Computed properties of Ir3NiAu (P2/m)

Ir3NiAu was built from Ir3Cu2 (R-3m) by replacing Cu by Ni, then making a 1 + 1 superlattice of Ni and Au (11-20) planes ({110} on the underlying cubic axes).

Structure relaxed by r2SCAN in the program VASP. Also run on that structure: MS0 (VASP). Relaxed separately: PBEsol (VASP) and the machine-learned potential PET-OMat-S.

Computing times, on virtual CPUs of a shared Intel Xeon server
Method | k-points | One run
r2SCAN (VASP) | 12×7×3 | not given
PBEsol (VASP) | 12×7×3 | not given
MS0 (VASP) | 12×7×3 | not given
PET-OMat-S | n/a | under 1 s on 1 CPU
PBEsol+DMFT (w2dynamics) | 12×8×4 | 19 min on 8 CPUs
One run is the wall time to compute the 10-atom cell from scratch, at fixed geometry with those k-points, plus any analysis of its bands, orbitals and charges, which differs between methods. DMFT's k-points and times are for primitive cells, which can have fewer atoms, and one run covers its bands and all the iterations of its loop.

r2SCAN tends to overstate a metal's moments. MS0 is the first meta-GGA “made simple”. The density of states is a broadened average over interpolated bands, and can be 20% or more from the value at the Fermi level itself. The spins were started parallel, and another order may lie lower.

The crystal is monoclinic (P2/m). Its primitive cell in POSCAR format:
Ir3NiAu
1.0
0 0 -2.7397
0.6677 -4.6517 0
-11.2086 -0.1001 0
Au Ni Ir
2 2 6
Direct
0 0.6013 0.7989
0 0.3987 0.2011
0.5 0.1012 0.801
0.5 0.8988 0.199
0 0 0
0.5 0.5 0
0 0.8082 0.4001
0.5 0.2977 0.4049
0 0.1918 0.5999
0.5 0.7023 0.5951

Property | r2SCAN | PBEsol | PET-OMat-S | MS0
Formation energy (eV/atom) | 0.187 | 0.180 | 0.176 | n/a
Spin moment per atom (μB) | 0.25 | 0.06 | n/a | 0.26
Volume per atom (Å³) | 14.30 | 13.99 | 14.51 | n/a
Bulk modulus (GPa) | n/a | n/a | 245 | n/a
Density of states within 0.4 eV of E_F (states/eV per atom) | 1.04 | 1.28 | n/a | 0.88

It has no band gap in r2SCAN, and the states at the Fermi level are mainly Ir d and Ni d. In Quantum ESPRESSO, PBEsol converged to another spin state. Dynamical mean-field theory (PBEsol+DMFT in w2dynamics; U = 8.5 eV and J = 0.93 eV on Ni d) describes the paramagnet at 600 K. Such results depend on U and J. The paramagnet is a Fermi liquid. It has a mass enhancement of 1.3 and no large unscreened d moment.

At 0 K, PET-OMat-S finds no imaginary vibration in a supercell of 80 atoms. In r2SCAN it is unstable against its elements.